Crystal record: Ag3ZrF7 (R3m)

This crystal was derived from Ag3TiF7 (R3m) by replacing Ti by Zr.

How was it computed?
The geometry is from r2SCAN (VASP, 520 eV cutoff) under symmetry constraints. Single-point runs followed with the hybrid HSE06 (VASP). Values from PBEsol (GPAW) and the machine-learned potential PET-MAD-S 1.6 follow a separate relaxation.

Computing times, on virtual CPUs of a shared Intel Xeon server
Method | k-points | One run
r2SCAN (VASP) | 5×5×5 | not given
PBEsol (GPAW) | 5×5×5 | 2 min on 2 CPUs
r2SCANh (VASP) | 3×3×3 | not given
HSE06 (VASP) | 3×3×3 | not given
HSE06+BSE (VASP) | 5×5×5 | not given
PET-MAD-S 1.6 | n/a | under 1 s on 1 CPU
One run is the wall time to compute the 11-atom cell from scratch, at fixed geometry with those k-points, plus any analysis of its bands, orbitals and charges, which differs between methods. Semilocal runs correct the energies, forces and stresses of HSE06 (VASP) for a coarse k-mesh, and a single run's time leaves them out. The time of a method with +BSE in its name includes its semilocal bands and screening, but not the run whose gap it borrows.

Optical values are for the mean permittivity over polarisations, from direct transitions, broadened by 0.1 eV or more, and lack excitons, local fields and phonons. They have a k-mesh of their own (8×8×8), which can leave them a few per cent off. For HSE06 they come from the transitions of r2SCAN, all moved by the difference between the direct gaps, which can jump by a few tenths of an eV where that gap changes its k-point or its bands. The onset of absorption is not the band gap. In tests on known crystals, it was typically 23% too low in PBEsol and 8% too low in r2SCAN, but 9% too high with the hybrid HSE06. In tests on transparent crystals, the index at 589 nm was typically 11% too high in PBEsol and 6% too high in r2SCAN, and 3 or 4% off with the hybrid HSE06. The HSE06 k-mesh is coarse, which can put its gap about 0.05 eV off.

Where are the atoms?
data_Ag3ZrF7
_symmetry_space_group_name_H-M 'R3m'
_symmetry_Int_Tables_number 160
_cell_length_a 7.359
_cell_length_b 7.359
_cell_length_c 9.9
_cell_angle_alpha 90
_cell_angle_beta 90
_cell_angle_gamma 120
loop_
_atom_site_label
_atom_site_fract_x
_atom_site_fract_y
_atom_site_fract_z
F1 0 0 0.4165
F2 0.4198 0.2099 0.0955
F3 0.1764 0.3527 0.2401
Zr1 0 0 0.6217
Ag1 0.1382 0.2765 0.0005

Zr has 7 F at 2.03 to 2.10 Å.

What does the calculation predict?
Property | r2SCAN | HSE06 | PBEsol | PET-MAD-S 1.6
Band gap (eV) | 1.83 | 3.29 | 1.28 | n/a
Formation energy (eV/atom) | −2.500 | n/a | −2.179 | −2.492
Volume per atom (Å³) | 14.07 | n/a | 13.81 | 14.07
Onset of strong absorption (10 per μm), in eV | 3.34 | 4.44 | 2.79 | n/a
Reflectance at 589 nm (%) | 9.2 | 6.6 | 11.7 | n/a
Refractive index at 589 nm | 1.87 | 1.69 | 2.01 | n/a

In r2SCAN the gap is indirect; the valence edge is mainly Ag d; the conduction edge is mainly Ag s and Ag d. Excitons were added by the Bethe-Salpeter equation (HSE06+BSE, in VASP), on r2SCAN bands moved rigidly to the gap of HSE06. In tests, such excitons' binding energies lay 10 to 90% above those of published calculations. The ions are held still. In a polar crystal their screening weakens the real binding, at times severalfold if it is well under 1 eV. HSE06's gap is often 1 to 3 eV too narrow in a wide-gap crystal, and about 1 eV in a thin film, which puts the excitons too low by as much, and an index up to 15% too high. In HSE06+BSE, the lowest direct exciton's binding energy is 1.36 eV and the lowest bright exciton's energy is 2.47 eV. The binding energy counts from the smallest direct gap, and that exciton is dark or weak.

What is known of its stability?
At 0 K, PET-MAD-S 1.6 finds no imaginary vibration at the zone centre.